Relaxed structures: Cu2GeSe3

In Cu2GeSe3, one Ge atom in 5 was replaced by Li or Au. All runs used one cell of 30 atoms, in which the atoms and the lattice relaxed.

Cu2GeSe3 (Imm2), relaxed in HSEsol:
{"group": "Imm2", "cell": {"a": 3.909, "b": 11.643, "c": 5.546}, "sites": [["Cu", "4d", 0, 0.1661, 0], ["Ge", "2b", 0, 0.5, 0.0329], ["Se", "2a", 0, 0, 0.2597], ["Se", "4d", 0, 0.3311, 0.2574]]}

Li substituting for Ge in Cu2GeSe3 (Imm2), 1 in 5, relaxed in r2SCAN:
30
Lattice="5.8614 -5.8718 2.7983 -5.8614 -5.8718 -2.7983 7.8148 0 -5.5959" pbc="T T T"
Se 0.091 -5.872 -6.988
Se 3.933 -5.872 -7.042
Cu 3.928 -7.873 -5.666
Cu 3.928 -3.871 -5.666
Se 5.863 -7.856 -4.254
Se 9.759 -7.875 -4.266
Se 5.863 -3.888 -4.254
Se 9.759 -3.869 -4.266
Se 2.001 -7.893 -4.236
Se 2.001 -3.85 -4.236
Ge -1.936 -5.872 -2.981
Ge 1.958 -5.872 -2.967
Ge 5.894 -5.872 -2.898
Li 9.775 -5.872 -2.86
Cu 1.908 -9.806 -2.798
Cu 5.92 -9.775 -2.828
Cu 5.92 -1.969 -2.828
Cu 1.908 -1.938 -2.798
Se -0.057 -9.753 -1.462
Se 3.925 -9.764 -1.515
Se -0.057 -1.991 -1.462
Se 3.925 -1.98 -1.515
Se -0.001 -5.872 -1.404
Se 3.883 -5.872 -1.408
Se 7.729 -5.872 -1.399
Cu 0.033 -7.888 0.007
Cu 3.835 -7.888 -0.026
Cu 0.033 -3.856 0.007
Cu 3.835 -3.855 -0.026
Ge 5.805 -5.872 2.684

Li substituting for Ge in Cu2GeSe3 (Imm2), 1 in 5, relaxed in PBEsol (doubtful: it relaxed to a cell whose proportions differ from the given one's by over 8%):
30
Lattice="5.8389 -5.8341 2.7713 -5.8389 -5.8341 -2.7713 7.7828 0 -5.5374" pbc="T T T"
Se 0.063 -5.834 -6.901
Se 3.907 -5.834 -6.937
Cu 3.908 -7.815 -5.607
Cu 3.908 -3.853 -5.607
Se 1.991 -7.869 -4.21
Se 5.836 -7.831 -4.225
Se 9.719 -7.828 -4.23
Se 1.991 -3.799 -4.21
Se 5.836 -3.837 -4.225
Se 9.719 -3.84 -4.23
Ge -1.929 -5.834 -2.942
Ge 1.947 -5.834 -2.934
Ge 5.87 -5.834 -2.867
Cu 1.906 -9.745 -2.765
Cu 5.895 -9.717 -2.791
Li 9.738 -5.834 -2.835
Cu 5.895 -1.952 -2.791
Cu 1.906 -1.923 -2.765
Se -0.054 -9.667 -1.465
Se 3.909 -9.677 -1.51
Se -0.054 -2.001 -1.465
Se 3.909 -1.991 -1.51
Se -0.001 -5.834 -1.352
Se 3.871 -5.834 -1.363
Se 7.724 -5.834 -1.368
Cu 0.026 -7.827 0.001
Cu 3.829 -7.83 -0.029
Cu 0.026 -3.841 0.001
Cu 3.829 -3.839 -0.029
Ge 5.782 -5.834 2.659

Li substituting for Ge in Cu2GeSe3 (Imm2), 1 in 5, relaxed in HSEsol:
30
Lattice="5.7351 -5.8244 2.8099 -5.7351 -5.8244 -2.8099 7.6458 0 -5.6177" pbc="T T T"
Se 3.859 -5.824 -7.109
Se 0.093 -5.824 -7.008
Cu 3.857 -7.808 -5.689
Cu 3.857 -3.841 -5.689
Se 5.759 -7.776 -4.254
Se 5.759 -3.872 -4.254
Se 1.975 -7.822 -4.229
Se 9.548 -7.792 -4.246
Se 9.548 -3.857 -4.246
Se 1.975 -3.827 -4.229
Ge -1.891 -5.824 -3.011
Ge 1.923 -5.824 -3.002
Ge 5.776 -5.824 -2.919
Cu 1.837 -9.734 -2.806
Cu 5.804 -9.691 -2.841
Li 9.568 -5.824 -2.842
Cu 5.804 -1.958 -2.841
Cu 1.837 -1.914 -2.806
Se 3.832 -9.701 -1.507
Se 0.011 -5.824 -1.46
Se 3.795 -5.824 -1.456
Se 3.832 -1.948 -1.507
Se -0.092 -9.693 -1.442
Se 7.553 -5.824 -1.411
Se -0.092 -1.955 -1.442
Cu 3.731 -7.821 -0.052
Cu 3.731 -3.828 -0.052
Cu 0.048 -7.831 -0.011
Cu 0.048 -3.817 -0.011
Ge 5.67 -5.824 2.702

Li substituting for Ge in Cu2GeSe3 (Imm2), 1 in 5, relaxed in HSE06:
30
Lattice="5.785 -5.9115 2.858 -5.785 -5.9115 -2.858 7.7093 0 -5.7076" pbc="T T T"
Se 3.894 -5.911 -7.251
Se 0.099 -5.911 -7.132
Cu 3.89 -7.938 -5.775
Cu 3.89 -3.885 -5.775
Se 1.991 -7.924 -4.288
Se 5.816 -7.877 -4.313
Se 9.631 -7.904 -4.295
Se 1.991 -3.899 -4.288
Se 5.816 -3.946 -4.313
Se 9.631 -3.919 -4.295
Ge -1.909 -5.911 -3.073
Ge 1.939 -5.911 -3.057
Ge 5.829 -5.911 -2.965
Cu 1.843 -9.883 -2.859
Cu 5.853 -9.836 -2.893
Li 9.653 -5.911 -2.896
Cu 5.853 -1.986 -2.893
Cu 1.843 -1.94 -2.859
Se -0.103 -9.854 -1.456
Se 3.86 -9.86 -1.526
Se 0.011 -5.911 -1.513
Se 3.825 -5.911 -1.502
Se -0.103 -1.969 -1.456
Se 3.86 -1.963 -1.526
Se 7.61 -5.911 -1.443
Cu 0.06 -7.975 0.002
Cu 3.755 -7.951 -0.047
Cu 3.755 -3.872 -0.047
Cu 0.06 -3.848 0.002
Ge 5.717 -5.911 2.751

Au substituting for Ge in Cu2GeSe3 (Imm2), 1 in 5, relaxed in r2SCAN:
30
Lattice="5.9241 -5.8632 2.7989 -5.9241 -5.8632 -2.7989 7.8929 0 -5.5852" pbc="T T T"
Se 3.971 -5.863 -7.029
Se 0.12 -5.863 -6.928
Cu 3.968 -7.838 -5.635
Cu 3.968 -3.889 -5.635
Se 9.846 -7.926 -4.314
Se 9.846 -3.801 -4.314
Se 2.021 -7.882 -4.223
Se 5.923 -7.845 -4.244
Se 5.923 -3.882 -4.244
Se 2.021 -3.844 -4.223
Ge -1.952 -5.863 -2.971
Ge 1.976 -5.863 -2.953
Ge 5.938 -5.863 -2.89
Au 9.929 -5.863 -2.876
Cu 1.924 -9.791 -2.773
Cu 5.989 -9.741 -2.788
Cu 5.989 -1.985 -2.788
Cu 1.924 -1.935 -2.773
Se 3.963 -9.758 -1.517
Se -0.07 -9.747 -1.473
Se -0.07 -1.979 -1.473
Se 3.963 -1.968 -1.517
Se -0.001 -5.863 -1.403
Se 3.912 -5.863 -1.404
Se 7.799 -5.863 -1.376
Cu 0.007 -7.874 -0.014
Cu 3.881 -7.879 -0.043
Cu 0.007 -3.853 -0.014
Cu 3.881 -3.847 -0.043
Ge 5.878 -5.863 2.681

Au substituting for Ge in Cu2GeSe3 (Imm2), 1 in 5, relaxed in PBEsol (doubtful: it relaxed to a cell whose proportions differ from the given one's by over 8%):
30
Lattice="5.8949 -5.8296 2.772 -5.8949 -5.8296 -2.772 7.8537 0 -5.5309" pbc="T T T"
Se 0.081 -5.83 -6.851
Se 3.942 -5.83 -6.931
Cu 3.947 -7.784 -5.572
Cu 3.947 -3.875 -5.572
Se 9.801 -7.887 -4.273
Se 9.801 -3.772 -4.273
Se 2.008 -7.862 -4.201
Se 5.896 -7.824 -4.219
Se 2.008 -3.797 -4.201
Se 5.896 -3.835 -4.219
Ge -1.943 -5.83 -2.931
Ge 1.965 -5.83 -2.923
Ge 5.913 -5.83 -2.86
Au 9.864 -5.83 -2.855
Cu 5.954 -9.691 -2.759
Cu 5.954 -1.969 -2.759
Cu 1.92 -9.735 -2.744
Cu 1.92 -1.924 -2.744
Se -0.067 -9.67 -1.477
Se 3.942 -9.68 -1.514
Se -0.067 -1.99 -1.477
Se 3.942 -1.979 -1.514
Se 0.003 -5.83 -1.355
Se 3.898 -5.83 -1.364
Se 7.793 -5.83 -1.347
Cu 0.006 -7.823 -0.018
Cu 3.869 -7.827 -0.047
Cu 0.006 -3.836 -0.018
Cu 3.869 -3.832 -0.047
Ge 5.844 -5.83 2.657

Au substituting for Ge in Cu2GeSe3 (Imm2), 1 in 5, relaxed in HSEsol:
30
Lattice="5.8512 -5.7687 2.8043 -5.8512 -5.7687 -2.8043 7.7987 0 -5.6021" pbc="T T T"
Se 3.94 -5.769 -7.079
Se 0.153 -5.769 -6.932
Cu 3.92 -7.76 -5.687
Cu 3.92 -3.778 -5.687
Se 9.722 -7.711 -4.351
Se 9.722 -3.827 -4.351
Se 5.838 -7.713 -4.25
Se 5.838 -3.824 -4.25
Se 2.012 -7.756 -4.219
Se 2.012 -3.781 -4.219
Ge -1.926 -5.769 -2.994
Ge 1.962 -5.769 -2.989
Ge 5.855 -5.769 -2.926
Cu 1.894 -9.639 -2.76
Cu 5.924 -9.57 -2.771
Au 9.827 -5.769 -2.806
Cu 5.924 -1.968 -2.771
Cu 1.894 -1.898 -2.76
Se 3.912 -9.603 -1.501
Se 0 -5.769 -1.474
Se 3.87 -5.769 -1.46
Se 3.912 -1.934 -1.501
Se -0.069 -9.598 -1.443
Se 7.666 -5.769 -1.399
Se -0.069 -1.939 -1.443
Cu -0.014 -7.725 -0.016
Cu 3.846 -7.736 -0.043
Cu -0.014 -3.812 -0.016
Cu 3.846 -3.802 -0.043
Ge 5.812 -5.769 2.694

Au substituting for Ge in Cu2GeSe3 (Imm2), 1 in 5, relaxed in HSE06:
30
Lattice="5.9223 -5.8358 2.848 -5.9223 -5.8358 -2.848 7.8917 0 -5.6856" pbc="T T T"
Se 3.991 -5.836 -7.204
Se 0.175 -5.836 -7.04
Cu 3.965 -7.865 -5.777
Cu 3.965 -3.806 -5.777
Se 9.834 -7.783 -4.416
Se 9.834 -3.889 -4.416
Se 2.034 -7.837 -4.274
Se 5.903 -7.791 -4.305
Se 5.903 -3.88 -4.305
Se 2.034 -3.835 -4.274
Ge -1.949 -5.836 -3.046
Ge 1.986 -5.836 -3.037
Ge 5.922 -5.836 -2.97
Cu 1.911 -9.759 -2.806
Cu 5.994 -9.675 -2.807
Au 9.982 -5.836 -2.849
Cu 5.994 -1.997 -2.807
Cu 1.911 -1.913 -2.806
Se -0.068 -9.721 -1.452
Se 3.954 -9.723 -1.515
Se -0.004 -5.836 -1.521
Se 3.914 -5.836 -1.501
Se -0.068 -1.951 -1.452
Se 3.954 -1.949 -1.515
Se 7.75 -5.836 -1.441
Cu -0.016 -7.823 -0.007
Cu 3.889 -7.832 -0.034
Cu -0.016 -3.849 -0.007
Cu 3.889 -3.84 -0.034
Ge 5.888 -5.836 2.737
